Monoclinic Ti10SiGe from first principles

This crystal was built from Ti5Sn (Cmmm) by replacing Sn by Si, then replacing 50% of the Si by Ge in an ordered pattern.

Method
Our DFT code relaxed the cell in r2SCAN, with our DFT code's soft PAW datasets, plane waves to 500 eV, Gaussian smearing of 0.1 eV. That geometry also served for the hybrid HSE06 (our DFT code). A copy was also relaxed with PBEsol (Quantum ESPRESSO) and the machine-learned potential PET-OMAD-S.

Computing times, on virtual CPUs of a shared AMD EPYC server
Method | k-points | One run
r2SCAN (our DFT code) | 6×6×6 | 1.7 min on 1 CPU
r2SCAN (GPAW) | 6×6×6 | not given
PBEsol (Quantum ESPRESSO) | 6×6×6 | not given
SCAN+rVV10 (VASP) | 6×6×6 | not given
r2SCAN+D3(BJ)-ATM+SOC (our DFT code) | 6×6×6 | 2 min on 2 CPUs
HSE06 (our DFT code) | 6×6×6 | 57 s on 8 CPUs
PET-OMAD-S | n/a | under 1 s on 1 CPU
One run is the wall time to compute the 12-atom cell from scratch, at fixed geometry with those k-points, plus any analysis of its bands, orbitals and charges, which differs between methods.

HSE06 tends to make a metal's bands too wide and its moments too large, so a GGA is often nearer to measurement. The density of states is a broadened average over interpolated bands, and can be 20% or more from the value at the Fermi level itself.

Structure
The crystal is monoclinic, C2/m (No. 12), with a = 7.837 Å, b = 7.667 Å, c = 6.790 Å, β = 106.8°. Its sites are Ti 4e (1/4, 1/4, 0), 8j (0.080, 0.253, 0.321), 4i (0.165, 0, 0.664), 4i (0.334, 0, 0.338); Ge 2a (0, 0, 0); Si 2b (0, 1/2, 0).

Properties
Property | r2SCAN | HSE06 | PBEsol | PET-OMAD-S
Formation energy (eV/atom) | −0.282 | n/a | −0.302 | −0.304
Volume per atom (Å³) | 16.28 | n/a | 15.76 | 15.75
Bulk modulus (GPa) | n/a | n/a | n/a | 111
Density of states within 0.4 eV of E_F (states/eV per atom) | 1.14 | 0.72 | 1.29 | n/a

It has no band gap in r2SCAN, and the states at the Fermi level are mainly Ti d. It has none in HSE06 either.

Stability
At 0 K, PET-OMAD-S finds no imaginary vibration in a supercell of 48 atoms.